Relaxed structures: NbWSi4

One point defect at a time was put into NbWSi4: Si vacancy (next to 3 Nb, 5 Si and 2 W); Nb vacancy; Nb-on-W antisite. The perfect cell has 36 atoms. Its lattice was held, and the atoms relaxed.

NbWSi4 (Cmmm), relaxed in PBEsol (VASP):
{"group": "Cmmm", "cell": {"a": 4.566, "b": 7.987, "c": 4.566}, "sites": [["Nb", "2c", 0, 0.5, 0.5], ["Si", "4i", 0, 0.3338, 0], ["Si", "4j", 0, 0.1664, 0.5], ["W", "2a", 0, 0, 0]]}

A neutral Si vacancy (next to 3 Nb, 5 Si and 2 W) in NbWSi4 (Cmmm), 36-atom cell, relaxed in PBEsol (VASP):
{"group": "Imm2", "cell": {"a": 9.133, "b": 13.699, "c": 7.987}, "sites": [["Nb", "2a", 0, 0, 0.2503], ["Nb", "2b", 0, 0.5, 0.7512], ["Nb", "4d", 0, 0.1669, 0.7493], ["Nb", "4d", 0, 0.3351, 0.2477], ["Si", "2a", 0, 0, 0.5822], ["Si", "2a", 0, 0, 0.9178], ["Si", "2b", 0, 0.5, 0.4139], ["Si", "4c", 0.2486, 0.5, 0.5838], ["Si", "4c", 0.2496, 0, 0.4193], ["Si", "4d", 0, 0.1668, 0.0837], ["Si", "4d", 0, 0.167, 0.4161], ["Si", "4d", 0, 0.3321, 0.9151], ["Si", "4d", 0, 0.3345, 0.5829], ["Si", "8e", 0.2469, 0.337, 0.0835], ["Si", "8e", 0.25, 0.1668, 0.917], ["W", "4c", 0.242, 0, 0.7533], ["W", "8e", 0.2492, 0.1673, 0.2492]]}

A neutral Nb vacancy in NbWSi4 (Cmmm), 36-atom cell, relaxed in PBEsol (VASP):
{"group": "Immm", "cell": {"a": 7.987, "b": 9.133, "c": 13.699}, "sites": [["Nb", "2a", 0, 0, 0], ["Nb", "4i", 0, 0, 0.3348], ["Nb", "4j", 0, 0.5, 0.3313], ["Si", "4e", 0.166, 0.5, 0.5], ["Si", "4f", 0.1634, 0, 0.5], ["Si", "8m", 0.1615, 0.5, 0.1576], ["Si", "8m", 0.1683, 0, 0.1678], ["Si", "8n", 0.1626, 0.2581, 0], ["Si", "16o", 0.1668, 0.2517, 0.3322], ["W", "4h", 0, 0.2487, 0.5], ["W", "8l", 0, 0.2492, 0.1661]]}

A neutral Nb-on-W antisite in NbWSi4 (Cmmm), 36-atom cell, relaxed in PBEsol (VASP):
{"group": "Immm", "cell": {"a": 7.987, "b": 9.133, "c": 13.699}, "sites": [["Nb", "2a", 0, 0, 0], ["Nb", "4h", 0, 0.2496, 0.5], ["Nb", "8l", 0, 0.2499, 0.1665], ["Si", "4e", 0.165, 0.5, 0.5], ["Si", "4f", 0.1665, 0, 0.5], ["Si", "8m", 0.1668, 0.5, 0.1663], ["Si", "8m", 0.1672, 0, 0.1679], ["Si", "8n", 0.1676, 0.2519, 0], ["Si", "16o", 0.1663, 0.2499, 0.3334], ["W", "2d", 0, 0.5, 0], ["W", "4i", 0, 0, 0.3338], ["W", "4j", 0, 0.5, 0.3323]]}
